Computed properties of Sr2AlGeAs (P21/m)

The starting structure is a calculated one from the Alexandria database (agm005000748).

Our DFT code relaxed the cell in HSE06, with our DFT code's soft PAW datasets, plane waves to 420 eV, Gaussian smearing of 0.02 eV. That geometry also served for LAK (VASP). A copy was also relaxed with r2SCAN (our DFT code) and the machine-learned potential PET-OMat-S.

Computing times, on virtual CPUs of a shared AMD EPYC server
Method | k-points | One run
HSE06 (our DFT code) | 4×6×3 | 70 s on 4 CPUs
HSE06 (VASP) | 2×4×2 | not given
r2SCAN (our DFT code) | 4×6×3 | 81 s on 1 CPU
LAK (VASP) | 4×6×3 | not given
OFR2 (VASP) | 4×6×3 | not given
HISS (our DFT code) | 2×4×2 | 1.8 min on 1 CPU
G0W0@r2SCAN (VASP) | 3×4×2 | not given
PET-OMat-S | n/a | under 1 s on 1 CPU
One run is the wall time to compute the 10-atom cell from scratch, at fixed geometry with those k-points, plus any analysis of its bands, orbitals and charges, which differs between methods. Semilocal runs correct the energies, forces and stresses of HSE06 (VASP) and HISS (our DFT code) for a coarse k-mesh, and a single run's time leaves them out.

The crystal is monoclinic (P21/m). Its primitive cell in fractional coordinates:
a, b, c = 7.68, 4.285, 9.469 Å; α, β, γ = 90°, 107.04°, 90°
Al 0.5024 0.75 0.7287
Al 0.4976 0.25 0.2713
Ge 0.6827 0.75 0.3047
Ge 0.3173 0.25 0.6953
As 0.8239 0.75 0.8242
As 0.1761 0.25 0.1758
Sr 0.1768 0.75 0.4035
Sr 0.8232 0.25 0.5965
Sr 0.2312 0.75 0.9603
Sr 0.7688 0.25 0.0397

Property | Method and value
Band gap (eV) | HSE06 gives 0.61, r2SCAN gives 0.37, LAK gives 0.44
Formation energy (eV/atom) | HSE06 gives −0.777, r2SCAN gives −0.849, PET-OMat-S gives −0.686
Volume per atom (Å³) | HSE06 gives 29.79, r2SCAN gives 29.80, PET-OMat-S gives 30.20
Bulk modulus (GPa) | PET-OMat-S gives 32
Harmonic-mean electron mass (m_e) | r2SCAN gives 0.416, LAK gives 0.428
Harmonic-mean hole mass (m_e) | r2SCAN gives 0.21, LAK gives 0.24
Shear modulus (GPa) | PET-OMat-S gives 17

In HSE06 the gap is indirect; the valence edge is mainly Ge p and As p. PBEsol in our DFT code disagrees on the band gap, giving 0.07 eV.

At 0 K, PBEsol in our DFT code finds no imaginary vibration at the zone centre.